Crystal record: NiPd3 (Pm-3m)

This crystal was derived from Ni (Fm-3m) by replacing 75% of the Ni by Pd in an ordered pattern.

How was it computed?
We optimised the atoms and lattice with plane-wave PBEsol in VASP, keeping the symmetry.

Computing times, on virtual CPUs of a shared server
Method | k-points | One run
PBEsol (VASP) | 10×10×10 | 47 s on 1 CPU
One run is the wall time to compute the 4-atom cell from scratch, at fixed geometry with those k-points, plus any analysis of its bands, orbitals and charges, which differs between methods.

The plasma energy is the unscreened one, from the bands' slopes on the Fermi surface, which was sampled on a fine grid of its own, and not on the k-mesh. It is not the plasmon's energy, which is shifted by transitions between bands. Among metals that have been measured, Drude fits to optical data mostly come within 10% of such values for simple and noble metals. They are up to about 40% lower for transition metals and their compounds, and lower still for strongly correlated ones. Bulk NiPd3 was computed with parallel spins. At its relaxed geometry under PBEsol, the lower of two antiparallel starts ends about 45 meV per magnetic atom higher, and no other order was tried.

Where are the atoms?
The crystal is cubic (Pm-3m). Its primitive cell in fractional coordinates:
a, b, c = 3.791, 3.791, 3.791 Å; α, β, γ = 90°, 90°, 90°
Pd 0 0 0
Pd 0 0.5 0.5
Pd 0.5 0 0.5
Ni 0.5 0.5 0

What is known of its stability?
At 0 K, PBEsol finds no imaginary vibration at the zone centre. In PBEsol it is unstable against its elements.

What does the calculation predict?
Property | PBEsol
Formation energy (eV/atom) | 0.034
Spin moment per atom (μB) | 0.33
Volume per atom (Å³) | 13.62
Drude plasma energy (mean over directions), in eV | 7.02

It has no band gap in PBEsol, and the states at the Fermi level are mainly Pd d and Ni d.